Monoclinic Sr2ScBiO6 from first principles

The starting structure is a calculated one from the Alexandria database (agm004935371).

Structure relaxed by HSE06 in our DFT code. Also run on that structure: the hybrid HISS+SOC (our DFT code). Relaxed separately: r2SCAN (our DFT code) and the machine-learned potential SevenNet-0.

Computing times, on virtual CPUs of a shared AMD EPYC server
Method | k-points | One run
HSE06 (our DFT code) | 5×4×3 | 1.9 min on 4 CPUs
HSE06 (VASP) | 3×3×2 | not given
r2SCAN (our DFT code) | 5×4×3 | 1.8 min on 1 CPU
SCAN+rVV10 (VASP) | 5×4×3 | not given
r2SCAN+D3(BJ)-ATM (our DFT code) | 5×4×3 | 70 s on 1 CPU
HISS+SOC (our DFT code) | 3×3×2 | 9.1 min on 4 CPUs
SevenNet-0 | n/a | under 1 s on 1 CPU
One run is the wall time to compute the 20-atom cell from scratch, at fixed geometry with those k-points, plus any analysis of its bands, orbitals and charges, which differs between methods. Semilocal runs correct the energies, forces and stresses of HSE06 (VASP) and HISS+SOC (our DFT code) for a coarse k-mesh, and a single run's time leaves them out.

HISS is a doubly range-separated hybrid on PBE, with exact exchange only at middle range.

data_Sr2ScBiO6
_symmetry_space_group_name_H-M 'P21/c'
_symmetry_Int_Tables_number 14
_cell_length_a 5.766
_cell_length_b 5.812
_cell_length_c 10
_cell_angle_alpha 90
_cell_angle_beta 125.19
_cell_angle_gamma 90
loop_
_atom_site_label
_atom_site_fract_x
_atom_site_fract_y
_atom_site_fract_z
O1 0.1752 0.9811 0.2489
O2 0.2512 0.2847 0.039
O3 0.3236 0.7865 0.0388
Sc1 0.5 0 0.5
Sr1 0.7427 0.0327 0.2499
Bi1 0 0 0

Sr has 8 O at 2.52 to 2.88 Å; Sc has 6 O at 2.10 Å; Bi has 6 O at 2.08 Å.

Property | Method and value
Band gap (eV) | HSE06 gives 3.87, r2SCAN gives 2.66, HISS+SOC gives 4.66
Formation energy (eV/atom) | HSE06 gives −2.488, r2SCAN gives −2.682, SevenNet-0 gives −2.473
Volume per atom (Å³) | HSE06 gives 13.69, r2SCAN gives 13.81, SevenNet-0 gives 14.36
Bulk modulus (GPa) | SevenNet-0 gives 121
Harmonic-mean hole mass (m_e) | HISS+SOC gives 1.12
Shear modulus (GPa) | SevenNet-0 gives 62
Debye temperature from elasticity (K) | SevenNet-0 gives 435
Highest TO phonon at Γ (cm⁻¹) | SevenNet-0 gives 633

In HSE06 the gap is indirect; the conduction edge is mainly O p, Bi s and Sc d.

At 0 K, PBEsol in our DFT code finds no imaginary vibration at the zone centre.